Relaxed structures: Ti2HfCN2

In Ti2HfCN2, every Hf atom was replaced by Cr or Nb. Each began in the structure of Ti2HfCN2, and the atoms and the lattice relaxed within its symmetry.

Ti2HfCN2 (P3m1), relaxed in PBE (VASP):
{"group": "P3m1", "cell": {"a": 3.113, "c": 7.558}, "sites": [["C", "1a", 0, 0, 0.5111], ["Hf", "1c", "2/3", "1/3", 0.3352], ["N", "1b", "1/3", "2/3", 0.154], ["N", "1c", "2/3", "1/3", 0.8374], ["Ti", "1a", 0, 0, 0.9897], ["Ti", "1b", "1/3", "2/3", 0.6726]]}

Ti2NbCN2 (P3m1), relaxed in PBE (VASP):
{"group": "P3m1", "cell": {"a": 3.064, "c": 7.521}, "sites": [["C", "1a", 0, 0, 0.5079], ["N", "1b", "1/3", "2/3", 0.1547], ["N", "1c", "2/3", "1/3", 0.8374], ["Nb", "1c", "2/3", "1/3", 0.3359], ["Ti", "1a", 0, 0, 0.9968], ["Ti", "1b", "1/3", "2/3", 0.6673]]}

Ti2CrCN2 (P3m1), held on the lattice of Ti2HfCN2, spin-polarized, relaxed in PBE (VASP):
{"group": "P3m1", "cell": {"a": 3.113, "c": 7.558}, "sites": [["C", "1a", 0, 0, 0.4885], ["Cr", "1c", "2/3", "1/3", 0.3547], ["N", "1b", "1/3", "2/3", 0.1522], ["N", "1c", "2/3", "1/3", 0.8355], ["Ti", "1a", 0, 0, 0.0085], ["Ti", "1b", "1/3", "2/3", 0.6607]]}
